Relaxed structures: Ti2MoAlN2

Hydrostatic pressure was applied to Ti2MoAlN2. The atoms and the lattice relaxed at each pressure.

Ti2MoAlN2 (Imm2), relaxed in PBEsol (our DFT code):
{"group": "Imm2", "cell": {"a": 4.07, "b": 4.201, "c": 8.302}, "sites": [["Al", "2a", 0, 0, 0.2489], ["Mo", "2a", 0, 0, 0.7619], ["N", "2a", 0, 0, 0.0148], ["N", "2b", 0, 0.5, 0.2407], ["Ti", "2b", 0, 0.5, 0.4867], ["Ti", "2b", 0, 0.5, 0.997]]}

Ti2MoAlN2 (Imm2), relaxed in vdW-DF-cx (VASP):
{"group": "Imm2", "cell": {"a": 4.085, "b": 4.211, "c": 8.302}, "sites": [["Al", "2a", 0, 0, 0.2496], ["Mo", "2a", 0, 0, 0.7608], ["N", "2a", 0, 0, 0.0152], ["N", "2b", 0, 0.5, 0.2408], ["Ti", "2b", 0, 0.5, 0.488], ["Ti", "2b", 0, 0.5, 0.9956]]}

Ti2MoAlN2 (Imm2), relaxed in MS0 (VASP):
{"group": "Imm2", "cell": {"a": 4.098, "b": 4.231, "c": 8.337}, "sites": [["Al", "2a", 0, 0, 0.248], ["Mo", "2a", 0, 0, 0.7607], ["N", "2a", 0, 0, 0.0164], ["N", "2b", 0, 0.5, 0.2413], ["Ti", "2b", 0, 0.5, 0.4879], ["Ti", "2b", 0, 0.5, 0.9957]]}

Ti2MoAlN2 (Imm2), relaxed in r2SCAN+SOC (our DFT code):
{"group": "Imm2", "cell": {"a": 4.101, "b": 4.204, "c": 8.356}, "sites": [["Al", "2a", 0, 0, 0.2478], ["Mo", "2a", 0, 0, 0.7623], ["N", "2a", 0, 0, 0.0165], ["N", "2b", 0, 0.5, 0.2409], ["Ti", "2b", 0, 0.5, 0.4861], ["Ti", "2b", 0, 0.5, 0.9965]]}

Ti2MoAlN2 (Imm2), relaxed in HISS (our DFT code):
{"group": "Imm2", "cell": {"a": 4.023, "b": 4.242, "c": 8.278}, "sites": [["Al", "2a", 0, 0, 0.2489], ["Mo", "2a", 0, 0, 0.7641], ["N", "2a", 0, 0, 0.0185], ["N", "2b", 0, 0.5, 0.2407], ["Ti", "2b", 0, 0.5, 0.4832], ["Ti", "2b", 0, 0.5, 0.9947]]}

Ti2MoAlN2 (Imm2), relaxed in HSE06 (our DFT code):
{"group": "Imm2", "cell": {"a": 4.042, "b": 4.251, "c": 8.301}, "sites": [["Al", "2a", 0, 0, 0.2489], ["Mo", "2a", 0, 0, 0.7633], ["N", "2a", 0, 0, 0.0173], ["N", "2b", 0, 0.5, 0.2406], ["Ti", "2b", 0, 0.5, 0.484], ["Ti", "2b", 0, 0.5, 0.9958]]}

Ti2MoAlN2 (Imm2), relaxed in LDA (SIESTA):
{"group": "Imm2", "cell": {"a": 4.077, "b": 4.144, "c": 8.239}, "sites": [["Al", "2a", 0, 0, 0.2495], ["Mo", "2a", 0, 0, 0.76], ["N", "2a", 0, 0, 0.0146], ["N", "2b", 0, 0.5, 0.2409], ["Ti", "2b", 0, 0.5, 0.4886], ["Ti", "2b", 0, 0.5, 0.9964]]}

Ti2MoAlN2 (Imm2), at 4 GPa, relaxed in r2SCAN (our DFT code):
{"group": "Imm2", "cell": {"a": 4.097, "b": 4.156, "c": 8.288}, "sites": [["Al", "2a", 0, 0, 0.2484], ["Mo", "2a", 0, 0, 0.7606], ["N", "2a", 0, 0, 0.0161], ["N", "2b", 0, 0.5, 0.2409], ["Ti", "2b", 0, 0.5, 0.488], ["Ti", "2b", 0, 0.5, 0.9961]]}

Ti2MoAlN2 (Imm2), at 4 GPa, relaxed in PBEsol (our DFT code):
{"group": "Imm2", "cell": {"a": 4.062, "b": 4.158, "c": 8.235}, "sites": [["Al", "2a", 0, 0, 0.2496], ["Mo", "2a", 0, 0, 0.7606], ["N", "2a", 0, 0, 0.0147], ["N", "2b", 0, 0.5, 0.2407], ["Ti", "2b", 0, 0.5, 0.4882], ["Ti", "2b", 0, 0.5, 0.9962]]}

Ti2MoAlN2 (Imm2), at 4 GPa, relaxed in r2SCAN+SOC (our DFT code):
{"group": "Imm2", "cell": {"a": 4.098, "b": 4.155, "c": 8.289}, "sites": [["Al", "2a", 0, 0, 0.2484], ["Mo", "2a", 0, 0, 0.7607], ["N", "2a", 0, 0, 0.0161], ["N", "2b", 0, 0.5, 0.2409], ["Ti", "2b", 0, 0.5, 0.4879], ["Ti", "2b", 0, 0.5, 0.996]]}

Ti2MoAlN2 (Imm2), at 4 GPa, relaxed in HISS (our DFT code):
{"group": "Imm2", "cell": {"a": 4.013, "b": 4.205, "c": 8.221}, "sites": [["Al", "2a", 0, 0, 0.2494], ["Mo", "2a", 0, 0, 0.763], ["N", "2a", 0, 0, 0.0183], ["N", "2b", 0, 0.5, 0.2406], ["Ti", "2b", 0, 0.5, 0.4845], ["Ti", "2b", 0, 0.5, 0.9941]]}

Ti2MoAlN2 (Imm2), at 4 GPa, relaxed in HSE06 (our DFT code):
{"group": "Imm2", "cell": {"a": 4.032, "b": 4.21, "c": 8.24}, "sites": [["Al", "2a", 0, 0, 0.2494], ["Mo", "2a", 0, 0, 0.7622], ["N", "2a", 0, 0, 0.017], ["N", "2b", 0, 0.5, 0.2407], ["Ti", "2b", 0, 0.5, 0.4855], ["Ti", "2b", 0, 0.5, 0.9952]]}

Ti2MoAlN2 (Imm2), at 4 GPa, relaxed in LDA (SIESTA):
{"group": "Imm2", "cell": {"a": 4.068, "b": 4.109, "c": 8.171}, "sites": [["Al", "2a", 0, 0, 0.2502], ["Mo", "2a", 0, 0, 0.7586], ["N", "2a", 0, 0, 0.0146], ["N", "2b", 0, 0.5, 0.2409], ["Ti", "2b", 0, 0.5, 0.4901], ["Ti", "2b", 0, 0.5, 0.9955]]}

Ti2MoAlN2 (Imm2), at 8 GPa, relaxed in r2SCAN (our DFT code):
{"group": "Imm2", "cell": {"a": 4.096, "b": 4.112, "c": 8.222}, "sites": [["Al", "2a", 0, 0, 0.249], ["Mo", "2a", 0, 0, 0.759], ["N", "2a", 0, 0, 0.0157], ["N", "2b", 0, 0.5, 0.241], ["Ti", "2b", 0, 0.5, 0.4898], ["Ti", "2b", 0, 0.5, 0.9955]]}

Ti2MoAlN2 (Imm2), at 8 GPa, relaxed in PBEsol (our DFT code):
{"group": "Imm2", "cell": {"a": 4.056, "b": 4.121, "c": 8.17}, "sites": [["Al", "2a", 0, 0, 0.2503], ["Mo", "2a", 0, 0, 0.7593], ["N", "2a", 0, 0, 0.0146], ["N", "2b", 0, 0.5, 0.2407], ["Ti", "2b", 0, 0.5, 0.4897], ["Ti", "2b", 0, 0.5, 0.9954]]}

Ti2MoAlN2 (Imm2), at 8 GPa, relaxed in r2SCAN+SOC (our DFT code):
{"group": "Imm2", "cell": {"a": 4.095, "b": 4.113, "c": 8.222}, "sites": [["Al", "2a", 0, 0, 0.249], ["Mo", "2a", 0, 0, 0.7592], ["N", "2a", 0, 0, 0.0158], ["N", "2b", 0, 0.5, 0.241], ["Ti", "2b", 0, 0.5, 0.4897], ["Ti", "2b", 0, 0.5, 0.9953]]}

Ti2MoAlN2 (Imm2), at 8 GPa, relaxed in HSE06 (our DFT code):
{"group": "Imm2", "cell": {"a": 4.025, "b": 4.171, "c": 8.182}, "sites": [["Al", "2a", 0, 0, 0.2499], ["Mo", "2a", 0, 0, 0.761], ["N", "2a", 0, 0, 0.0167], ["N", "2b", 0, 0.5, 0.2407], ["Ti", "2b", 0, 0.5, 0.487], ["Ti", "2b", 0, 0.5, 0.9947]]}

Ti2MoAlN2 (Imm2), at 8 GPa, relaxed in LDA (SIESTA):
{"group": "Imm2", "cell": {"a": 4.06, "b": 4.078, "c": 8.105}, "sites": [["Al", "2a", 0, 0, 0.2509], ["Mo", "2a", 0, 0, 0.7574], ["N", "2a", 0, 0, 0.0145], ["N", "2b", 0, 0.5, 0.241], ["Ti", "2b", 0, 0.5, 0.4916], ["Ti", "2b", 0, 0.5, 0.9946]]}

Ti2MoAlN2 (Imm2), at 12 GPa, relaxed in r2SCAN (our DFT code):
{"group": "Imm2", "cell": {"a": 4.079, "b": 4.09, "c": 8.158}, "sites": [["Al", "2a", 0, 0, 0.7503], ["Mo", "2a", 0, 0, 0.2425], ["N", "2a", 0, 0, 0.9846], ["N", "2b", 0, 0.5, 0.2588], ["Ti", "2b", 0, 0.5, 0.0085], ["Ti", "2b", 0, 0.5, 0.5053]]}

Ti2MoAlN2 (Imm2), at 12 GPa, relaxed in PBEsol (our DFT code):
{"group": "Imm2", "cell": {"a": 4.049, "b": 4.088, "c": 8.108}, "sites": [["Al", "2a", 0, 0, 0.2509], ["Mo", "2a", 0, 0, 0.7581], ["N", "2a", 0, 0, 0.0145], ["N", "2b", 0, 0.5, 0.2407], ["Ti", "2b", 0, 0.5, 0.4911], ["Ti", "2b", 0, 0.5, 0.9946]]}

Ti2MoAlN2 (Imm2), at 12 GPa, relaxed in r2SCAN+SOC (our DFT code):
{"group": "Imm2", "cell": {"a": 4.08, "b": 4.09, "c": 8.157}, "sites": [["Al", "2a", 0, 0, 0.7502], ["Mo", "2a", 0, 0, 0.2424], ["N", "2a", 0, 0, 0.9845], ["N", "2b", 0, 0.5, 0.2588], ["Ti", "2b", 0, 0.5, 0.0086], ["Ti", "2b", 0, 0.5, 0.5054]]}

Ti2MoAlN2 (Imm2), at 12 GPa, relaxed in HISS (our DFT code):
{"group": "Imm2", "cell": {"a": 4.038, "b": 4.075, "c": 8.1}, "sites": [["Al", "2a", 0, 0, 0.7505], ["Mo", "2a", 0, 0, 0.2424], ["N", "2a", 0, 0, 0.9844], ["N", "2b", 0, 0.5, 0.2587], ["Ti", "2b", 0, 0.5, 0.0097], ["Ti", "2b", 0, 0.5, 0.5044]]}

Ti2MoAlN2 (Imm2), at 12 GPa, relaxed in HSE06 (our DFT code):
{"group": "Imm2", "cell": {"a": 4.023, "b": 4.131, "c": 8.125}, "sites": [["Al", "2a", 0, 0, 0.2503], ["Mo", "2a", 0, 0, 0.7598], ["N", "2a", 0, 0, 0.0164], ["N", "2b", 0, 0.5, 0.2408], ["Ti", "2b", 0, 0.5, 0.4885], ["Ti", "2b", 0, 0.5, 0.9942]]}

Ti2MoAlN2 (Imm2), at 12 GPa, relaxed in LDA (SIESTA):
{"group": "Imm2", "cell": {"a": 4.051, "b": 4.052, "c": 8.043}, "sites": [["Al", "2a", 0, 0, 0.7484], ["Mo", "2a", 0, 0, 0.2439], ["N", "2a", 0, 0, 0.9856], ["N", "2b", 0, 0.5, 0.2589], ["Ti", "2b", 0, 0.5, 0.007], ["Ti", "2b", 0, 0.5, 0.5063]]}

Ti2MoAlN2 (Imm2), at 16 GPa, relaxed in r2SCAN (our DFT code):
{"group": "Imm2", "cell": {"a": 4.052, "b": 4.083, "c": 8.096}, "sites": [["Al", "2a", 0, 0, 0.7496], ["Mo", "2a", 0, 0, 0.244], ["N", "2a", 0, 0, 0.9848], ["N", "2b", 0, 0.5, 0.2586], ["Ti", "2b", 0, 0.5, 0.0069], ["Ti", "2b", 0, 0.5, 0.5061]]}

Ti2MoAlN2 (Imm2), at 16 GPa, relaxed in PBEsol (our DFT code):
{"group": "Imm2", "cell": {"a": 4.042, "b": 4.06, "c": 8.047}, "sites": [["Al", "2a", 0, 0, 0.2517], ["Mo", "2a", 0, 0, 0.7568], ["N", "2a", 0, 0, 0.0144], ["N", "2b", 0, 0.5, 0.2408], ["Ti", "2b", 0, 0.5, 0.4925], ["Ti", "2b", 0, 0.5, 0.9938]]}

Ti2MoAlN2 (Imm2), at 16 GPa, relaxed in vdW-DF-cx (VASP):
{"group": "Imm2", "cell": {"a": 4.062, "b": 4.068, "c": 8.034}, "sites": [["Al", "2a", 0, 0, 0.2525], ["Mo", "2a", 0, 0, 0.7551], ["N", "2a", 0, 0, 0.0144], ["N", "2b", 0, 0.5, 0.2411], ["Ti", "2b", 0, 0.5, 0.4946], ["Ti", "2b", 0, 0.5, 0.9923]]}

Ti2MoAlN2 (Imm2), at 16 GPa, relaxed in MS0 (VASP):
{"group": "Imm2", "cell": {"a": 4.052, "b": 4.097, "c": 8.076}, "sites": [["Al", "2a", 0, 0, 0.7492], ["Mo", "2a", 0, 0, 0.2463], ["N", "2a", 0, 0, 0.9854], ["N", "2b", 0, 0.5, 0.2579], ["Ti", "2b", 0, 0.5, 0.0047], ["Ti", "2b", 0, 0.5, 0.5065]]}

Ti2MoAlN2 (Imm2), at 16 GPa, relaxed in r2SCAN+SOC (our DFT code):
{"group": "Imm2", "cell": {"a": 4.052, "b": 4.084, "c": 8.093}, "sites": [["Al", "2a", 0, 0, 0.7495], ["Mo", "2a", 0, 0, 0.2439], ["N", "2a", 0, 0, 0.9848], ["N", "2b", 0, 0.5, 0.2586], ["Ti", "2b", 0, 0.5, 0.007], ["Ti", "2b", 0, 0.5, 0.5062]]}

Ti2MoAlN2 (Imm2), at 16 GPa, relaxed in HISS (our DFT code):
{"group": "Imm2", "cell": {"a": 4.012, "b": 4.071, "c": 8.034}, "sites": [["Al", "2a", 0, 0, 0.7497], ["Mo", "2a", 0, 0, 0.2444], ["N", "2a", 0, 0, 0.985], ["N", "2b", 0, 0.5, 0.2583], ["Ti", "2b", 0, 0.5, 0.0075], ["Ti", "2b", 0, 0.5, 0.5051]]}

Ti2MoAlN2 (Imm2), at 16 GPa, relaxed in HSE06 (our DFT code):
{"group": "Imm2", "cell": {"a": 4.049, "b": 4.057, "c": 8.065}, "sites": [["Al", "2a", 0, 0, 0.2507], ["Mo", "2a", 0, 0, 0.7576], ["N", "2a", 0, 0, 0.0154], ["N", "2b", 0, 0.5, 0.241], ["Ti", "2b", 0, 0.5, 0.491], ["Ti", "2b", 0, 0.5, 0.9943]]}

Ti2MoAlN2 (Imm2), at 16 GPa, relaxed in LDA (SIESTA):
{"group": "Imm2", "cell": {"a": 4.027, "b": 4.044, "c": 7.981}, "sites": [["Al", "2a", 0, 0, 0.7477], ["Mo", "2a", 0, 0, 0.2451], ["N", "2a", 0, 0, 0.9856], ["N", "2b", 0, 0.5, 0.2588], ["Ti", "2b", 0, 0.5, 0.0055], ["Ti", "2b", 0, 0.5, 0.5072]]}
